Crystal record: Y2RuPtZn (Imm2)

This crystal was derived from Y2RuNiZn (Imm2) by replacing Ni by Pt.

The geometry is from r2SCAN (our DFT code, 500 eV cutoff) under symmetry constraints. Values from the hybrid HSE06 (our DFT code), PBEsol (our DFT code) and the machine-learned potential PET-OMat-S follow a separate relaxation.

Computing times, on virtual CPUs of a shared AMD EPYC server
Method | k-points | One run
r2SCAN (our DFT code) | 11×11×11 | 2.5 min on 1 CPU
PBEsol (our DFT code) | 11×11×11 | 81 s on 1 CPU
r2SCAN+rVV10 (our DFT code) | 11×11×11 | 84 s on 1 CPU
TM (VASP) | 11×11×11 | not given
HSE06 (our DFT code) | 9×9×9 | 84 s on 8 CPUs
HSEsol (our DFT code) | 9×9×9 | 62 s on 8 CPUs
PET-OMat-S | n/a | 1.5 s on 1 CPU
PBEsol+DMFT (w2dynamics) | 10×10×10 | not given
One run is the wall time to compute the 5-atom cell from scratch, at fixed geometry with those k-points, plus any analysis of its bands, orbitals and charges, which differs between methods. DMFT's k-points and times are for primitive cells, which can have fewer atoms, and one run covers its bands and all the iterations of its loop.

HSE06 tends to make a metal's bands too wide and its moments too large, so a GGA is often nearer to measurement. The density of states is a broadened average over interpolated bands, and can be 20% or more from the value at the Fermi level itself.

The crystal is orthorhombic (Imm2). Its primitive cell in POSCAR format:
Y2RuPtZn
1.0
-2.0638 4.1557 2.9357
2.0638 -4.1557 2.9357
2.0638 4.1557 -2.9357
Pt Zn Y Ru
1 1 2 1
Direct
0.7368 0.7368 0
0.0171 0.5171 0.5
0.7039 0.0003 0.7035
0.2968 0.0003 0.2965
0.2709 0.2709 0

Property | r2SCAN | HSE06 | PBEsol | PET-OMat-S
Formation energy (eV/atom) | −0.789 | −0.835 | −0.700 | −0.730
Volume per atom (Å³) | 20.14 | 20.18 | 19.63 | 20.41
Bulk modulus (GPa) | n/a | 114 | 120 | 108
Density of states at E_F (states/eV per atom) | 0.49 | 0.42 | 0.53 | n/a
Shear modulus (GPa) | n/a | 38 | 39 | 34
Debye temperature from elasticity (K) | n/a | 254 | 257 | 242
Highest phonon at Γ (cm⁻¹) | 223 | 225 | 231 | 218

It has no band gap in r2SCAN. It has none in HSE06 or HSEsol either. Dynamical mean-field theory (PBEsol+DMFT in w2dynamics; U = 4.7 eV and J = 0.62 eV on Ru d) describes the paramagnet at 600 K. Such results depend on U and J. The paramagnet is a Fermi liquid. It has a mass enhancement of 1.1 and no large unscreened d moment.

At 0 K, r2SCAN finds no imaginary vibration at the zone centre.